Relaxed structures: Ta5Nb

Films of Ta5Nb with (100) faces were cut to different thicknesses. Each has the bulk's composition, and bare surfaces. Indices refer to the conventional cell of the ordered crystal (P2/m). On the cubic axes of the simpler crystal in which Nb and Ta aren't told apart, (100) is of the type {111}. The in-plane lattice was held at the bulk's, and all atoms relaxed.

The (100) surface of Ta5Nb (P2/m), 11.3 Å film, relaxed in PBEsol:
24
Lattice="4.641 0 0 0 8.0468 0 0 0 23.3579" pbc="T T F"
Ta 0 2.686 6.838
Ta 2.321 6.699 6.849
Ta 2.321 4.022 7.49
Nb 0 8.039 7.481
Ta 2.321 1.337 8.262
Ta 0 5.364 8.28
Ta 0 2.671 9.411
Ta 2.321 6.71 9.428
Ta 2.321 4.027 10.27
Nb 0 8.045 10.272
Ta 2.321 1.348 11.168
Ta 0 5.369 11.189
Ta 0 2.687 12.169
Ta 2.321 6.708 12.189
Nb 0 0.012 13.086
Ta 2.321 4.03 13.088
Ta 2.321 1.347 13.93
Ta 0 5.385 13.946
Ta 0 2.693 15.078
Ta 2.321 6.719 15.095
Nb 0 0.017 15.877
Ta 2.321 4.035 15.867
Ta 2.321 1.358 16.509
Ta 0 5.371 16.52
